Relaxed structures: C22H2F10O2S3

In C22H2F10O2S3, every S atom was replaced by Se or Te. Each began in the structure of C22H2F10O2S3, and the atoms and the lattice relaxed within its symmetry.

C22H2F10O2S3 (P-1), relaxed in rVV10:
{"group": "P-1", "cell": {"a": 6.162, "b": 8.999, "c": 18.286, "alpha": 103.36, "beta": 98.24, "gamma": 93.99}, "sites": [["C", "2i", 0.0262, 0.3597, 0.8614], ["C", "2i", 0.0435, 0.4382, 0.7353], ["C", "2i", 0.049, 0.4095, 0.5989], ["C", "2i", 0.0554, 0.6154, 0.3416], ["C", "2i", 0.0598, 0.2628, 0.9784], ["C", "2i", 0.0817, 0.5886, 0.2033], ["C", "2i", 0.0846, 0.2066, 0.0449], ["C", "2i", 0.087, 0.0841, 0.2345], ["C", "2i", 0.1409, 0.1152, 0.1639], ["C", "2i", 0.2357, 0.3161, 0.8791], ["C", "2i", 0.2531, 0.5206, 0.7497], ["C", "2i", 0.2548, 0.2626, 0.9461], ["C", "2i", 0.257, 0.4932, 0.6155], ["C", "2i", 0.2654, 0.0622, 0.2955], ["C", "2i", 0.2695, 0.145, 0.3712], ["C", "2i", 0.3, 0.1684, 0.0646], ["C", "2i", 0.3338, 0.1194, 0.1327], ["C", "2i", 0.3587, 0.549, 0.6911], ["C", "2i", 0.3945, 0.9546, 0.5857], ["C", "2i", 0.3979, 0.0421, 0.6595], ["C", "2i", 0.4358, 0.9692, 0.2826], ["C", "2i", 0.4378, 0.139, 0.4298], ["F", "2i", 0.0477, 0.6476, 0.474], ["F", "2i", 0.1166, 0.2421, 0.3886], ["F", "2i", 0.2312, 0.9616, 0.5296], ["F", "2i", 0.2422, 0.1381, 0.6738], ["F", "2i", 0.2545, 0.7002, 0.3604], ["F", "2i", 0.3566, 0.5808, 0.822], ["F", "2i", 0.3603, 0.5215, 0.5595], ["F", "2i", 0.4411, 0.2236, 0.5012], ["F", "2i", 0.4417, 0.8831, 0.2116], ["F", "2i", 0.4428, 0.3674, 0.2937], ["H", "2i", 0.3657, 0.3223, 0.8452], ["H", "2i", 0.4905, 0.0908, 0.1585], ["O", "2i", 0.1058, 0.9119, 0.753], ["O", "2i", 0.2812, 0.5725, 0.2092], ["S", "2i", 0.0807, 0.825, 0.8904], ["S", "2i", 0.1472, 0.6651, 0.0728], ["S", "2i", 0.4702, 0.1944, 0.9986]]}
